Relaxed structures: SrIr2SnSb

Films of SrIr2SnSb with (100) faces were cut to different thicknesses. Each has the bulk's composition, and bare surfaces. Indices refer to the conventional cell of the ordered crystal (P4/nmm). The in-plane lattice was held at the bulk's, and all atoms relaxed.

The (100) surface of SrIr2SnSb (P4/nmm), 4.4 Å film, relaxed in r2SCAN:
10
Lattice="4.4454 0 0 0 11.0923 0 0 0 15.2051" pbc="T T F"
Sn 2.223 5.118 5.957
Sb 0 1.778 6.368
Sr 0 8.284 6.457
Ir 2.223 0.321 7.105
Ir 0 4.368 7.125
Ir 2.223 6.724 8.081
Ir 0 10.771 8.1
Sr 2.223 2.808 8.748
Sb 2.223 9.314 8.837
Sn 0 5.974 9.248

The (100) surface of SrIr2SnSb (P4/nmm), 4.4 Å film, relaxed in PBEsol:
10
Lattice="4.4101 0 0 0 11.0745 0 0 0 15.2051" pbc="T T F"
Sn 2.205 5.046 5.879
Sr 0 8.152 6.439
Sb 0 1.859 6.476
Ir 2.205 0.395 7.15
Ir 0 4.466 7.166
Ir 2.205 6.608 8.039
Ir 0 10.68 8.055
Sb 2.205 9.216 8.729
Sr 2.205 2.923 8.766
Sn 0 6.028 9.326

The (100) surface of SrIr2SnSb (P4/nmm), 6.6 Å film, relaxed in r2SCAN:
15
Lattice="4.4454 0 0 0 11.0923 0 0 0 17.4102" pbc="T T F"
Sb 0 1.365 6.334
Sn 2.223 5.458 6.346
Ir 0 4.04 6.504
Sr 0 8.494 6.481
Ir 2.223 0.171 6.855
Sr 2.223 2.76 8.705
Sn 0 5.487 8.705
Ir 2.223 6.967 8.705
Sb 2.223 9.544 8.705
Ir 0 11.034 8.705
Ir 2.223 0.171 10.555
Ir 0 4.04 10.906
Sr 0 8.494 10.929
Sb 0 1.365 11.077
Sn 2.223 5.458 11.064

The (100) surface of SrIr2SnSb (P4/nmm), 6.6 Å film, relaxed in PBEsol:
15
Lattice="4.4101 0 0 0 11.0745 0 0 0 17.4102" pbc="T T F"
Sn 2.205 5.449 6.348
Sb 0 1.387 6.354
Ir 0 4.03 6.511
Sr 0 8.465 6.527
Ir 2.205 0.177 6.885
Sr 2.205 2.771 8.705
Sn 0 5.471 8.705
Ir 2.205 6.949 8.705
Sb 2.205 9.507 8.705
Ir 0 11.013 8.705
Ir 2.205 0.177 10.525
Ir 0 4.03 10.899
Sr 0 8.465 10.883
Sb 0 1.387 11.056
Sn 2.205 5.449 11.062

The (100) surface of SrIr2SnSb (P4/nmm), 8.8 Å film, relaxed in r2SCAN:
20
Lattice="4.4454 0 0 0 11.0923 0 0 0 19.6152" pbc="T T F"
Sb 0 1.291 6.305
Sn 2.223 5.436 6.253
Ir 0 3.997 6.428
Sr 0 8.504 6.533
Ir 2.223 0.119 6.916
Sr 2.223 2.789 8.516
Sn 0 5.474 8.641
Ir 2.223 6.953 8.574
Ir 0 11.033 8.693
Sb 2.223 9.556 8.864
Sb 0 1.536 10.751
Ir 2.223 0.06 10.922
Ir 0 4.139 11.041
Sn 2.223 5.618 10.974
Sr 0 8.304 11.099
Ir 0 10.974 12.699
Sr 2.223 2.588 13.082
Ir 2.223 7.096 13.188
Sb 2.223 9.801 13.311
Sn 0 5.657 13.362

The (100) surface of SrIr2SnSb (P4/nmm), 8.8 Å film, relaxed in PBEsol:
20
Lattice="4.4101 0 0 0 11.0745 0 0 0 19.6152" pbc="T T F"
Sb 0 1.295 6.329
Sn 2.205 5.409 6.268
Ir 0 3.968 6.448
Sr 0 8.485 6.593
Ir 2.205 0.109 6.952
Sr 2.205 2.781 8.518
Ir 2.205 6.935 8.569
Sn 0 5.451 8.651
Ir 0 11.007 8.704
Sb 2.205 9.518 8.889
Sb 0 1.557 10.726
Ir 2.205 0.067 10.912
Ir 0 4.14 11.047
Sn 2.205 5.624 10.965
Sr 0 8.293 11.097
Ir 0 10.965 12.663
Sr 2.205 2.589 13.023
Ir 2.205 7.107 13.167
Sn 0 5.665 13.347
Sb 2.205 9.779 13.286
